Relaxed structures: Ga3P2N

A uniaxial stress strained Ga3P2N along [010]. Positive strain is tensile. Indices refer to the conventional cell of the ordered crystal (Cc). On the cubic axes of the simpler crystal in which N and P aren't told apart, [010] is of the type <110>. The atoms and the rest of the lattice relaxed, so that the only stress is the imposed one.

Ga3P2N (Cc), relaxed in PBE (Quantum ESPRESSO):
{"group": "Cc", "cell": {"a": 6.34, "b": 11.02, "c": 6.295, "beta": 108.87}, "sites": [["Ga", "4a", 0.0583, 0.0659, 0.4696], ["Ga", "4a", 0.0713, 0.2239, 0.016], ["Ga", "4a", 0.123, 0.4183, 0.5174], ["N", "4a", 0.457, 0.4261, 0.6229], ["P", "4a", 0.4571, 0.0882, 0.6241], ["P", "4a", 0.4583, 0.2551, 0.1249]]}

Ga3P2N (Cc), -0.8% uniaxial strain along [010], relaxed in PBE (Quantum ESPRESSO):
{"group": "Cc", "cell": {"a": 6.356, "b": 10.932, "c": 6.311, "beta": 109.08}, "sites": [["Ga", "4a", 0.0431, 0.4183, 0.4827], ["Ga", "4a", 0.0951, 0.224, 0.9842], ["Ga", "4a", 0.1084, 0.066, 0.5308], ["N", "4a", 0.2098, 0.0739, 0.877], ["P", "4a", 0.2086, 0.245, 0.3748], ["P", "4a", 0.2099, 0.4119, 0.8755]]}

Ga3P2N (Cc), -1.6% uniaxial strain along [010], relaxed in PBE (Quantum ESPRESSO):
{"group": "Cc", "cell": {"a": 6.373, "b": 10.844, "c": 6.327, "beta": 109.28}, "sites": [["Ga", "4a", 0.0425, 0.4183, 0.4829], ["Ga", "4a", 0.0948, 0.2242, 0.9844], ["Ga", "4a", 0.1085, 0.0662, 0.5313], ["N", "4a", 0.2099, 0.0738, 0.8769], ["P", "4a", 0.2089, 0.2451, 0.3745], ["P", "4a", 0.2104, 0.4121, 0.875]]}

Ga3P2N (Cc), -2.4% uniaxial strain along [010], relaxed in PBE (Quantum ESPRESSO):
{"group": "Cc", "cell": {"a": 6.389, "b": 10.756, "c": 6.342, "beta": 109.48}, "sites": [["Ga", "4a", 0.042, 0.4184, 0.483], ["Ga", "4a", 0.0945, 0.2244, 0.9847], ["Ga", "4a", 0.1085, 0.0663, 0.5318], ["N", "4a", 0.2101, 0.0738, 0.8768], ["P", "4a", 0.2091, 0.2453, 0.3741], ["P", "4a", 0.2108, 0.4123, 0.8746]]}

Ga3P2N (Cc), -2.4% uniaxial strain along [010], other dimensions held, relaxed in PBE (Quantum ESPRESSO):
{"group": "Cc", "cell": {"a": 6.34, "b": 10.756, "c": 6.295, "beta": 108.87}, "sites": [["Ga", "4a", 0.0422, 0.4185, 0.4827], ["Ga", "4a", 0.0944, 0.2243, 0.9846], ["Ga", "4a", 0.1083, 0.0662, 0.5324], ["N", "4a", 0.21, 0.0736, 0.8767], ["P", "4a", 0.2089, 0.2452, 0.3742], ["P", "4a", 0.2112, 0.412, 0.8743]]}
